Relaxed structures: SnSi4C5

In SnSi4C5, every Sn atom was replaced by Ti, Ge or Ta. Each began in the structure of SnSi4C5, and the atoms and the lattice relaxed within its symmetry.

TaSi4C5 (Imm2), relaxed in r2SCAN (VASP):
{"group": "Imm2", "cell": {"a": 3.112, "b": 15.982, "c": 4.442}, "sites": [["C", "2a", 0, 0, 0.9494], ["C", "4d", 0, 0.1999, 0.0049], ["C", "4d", 0, 0.3878, 0.0111], ["Si", "4d", 0, 0.1043, 0.7463], ["Si", "4d", 0, 0.296, 0.7503], ["Ta", "2b", 0, 0.5, 0.7755]]}
